Relaxed structures: WMoSi2

Films of WMoSi2 with (10-10) faces were cut to different thicknesses. Each has the bulk's composition, and bare surfaces. The in-plane lattice was held at the bulk's, and all atoms relaxed.

WMoSi2 (P-3m1), relaxed in PBEsol (GPAW):
{"group": "P-3m1", "cell": {"a": 3.097, "c": 7.034}, "sites": [["Mo", "1a", 0, 0, 0], ["Si", "2d", "1/3", "2/3", 0.7519], ["W", "1b", 0, 0, 0.5]]}

The (10-10) surface of WMoSi2 (P-3m1), 5.4 Å film, relaxed in PBEsol (GPAW):
8
Lattice="3.0968 0 0 0 7.0343 0 0 0 17.4733" pbc="T T F"
Si 0 5.227 6.473
Mo 1.548 6.869 7.427
W 1.548 3.612 7.571
Si 0 1.673 8.085
Si 1.548 5.361 9.389
W 0 3.422 9.902
Mo 0 0.165 10.046
Si 1.548 1.807 11

The (10-10) surface of WMoSi2 (P-3m1), 8.1 Å film, relaxed in PBEsol (GPAW):
12
Lattice="3.0968 0 0 0 7.0343 0 0 0 20.1573" pbc="T T F"
Si 0 5.252 6.556
Mo 1.548 6.96 7.441
W 1.548 3.554 7.526
Si 0 1.715 8.191
Si 1.548 5.309 9.216
Mo 0 0 10.079
W 0 3.517 10.079
Si 1.548 1.725 10.941
Si 0 5.319 11.966
W 1.548 3.48 12.631
Mo 1.548 0.074 12.716
Si 0 1.783 13.601

The (10-10) surface of WMoSi2 (P-3m1), 10.7 Å film, relaxed in PBEsol (GPAW):
16
Lattice="3.0968 0 0 0 7.0343 0 0 0 22.8412" pbc="T T F"
Si 0 5.258 6.55
W 1.548 3.577 7.523
Mo 1.548 6.949 7.46
Si 0 1.728 8.146
Si 1.548 5.302 9.26
Mo 0 0.06 10.079
W 0 3.451 10.081
Si 1.548 1.74 11.043
Si 0 5.295 11.798
W 1.548 3.584 12.761
Mo 1.548 6.974 12.762
Si 0 1.732 13.581
Si 1.548 5.306 14.696
W 0 3.458 15.318
Mo 0 0.085 15.381
Si 1.548 1.776 16.291
